Relaxed structures: CeMo6Se8

One point defect at a time was put into CeMo6Se8: Mo-on-Se antisite (3-fold site); Se vacancy (4-fold site); Cu interstitial. The perfect cell has 30 atoms. Its lattice was held, and the atoms relaxed.

CeMo6Se8 (R-3), relaxed in PBEsol (our DFT code):
{"group": "R-3", "cell": {"a": 9.307, "c": 11.859}, "sites": [["Ce", "3a", 0, 0, 0], ["Mo", "18f", 0.0183, 0.174, 0.4055], ["Se", "6c", 0, 0, 0.2392], ["Se", "18f", 0.0083, 0.6304, 0.7513]]}

CeMo6Se8 (R-3), relaxed in r2SCAN (VASP):
{"group": "R-3", "cell": {"a": 9.514, "c": 11.929}, "sites": [["Ce", "3a", 0, 0, 0], ["Mo", "18f", 0.0165, 0.1693, 0.4071], ["Se", "6c", 0, 0, 0.2392], ["Se", "18f", 0.0045, 0.6284, 0.7489]]}
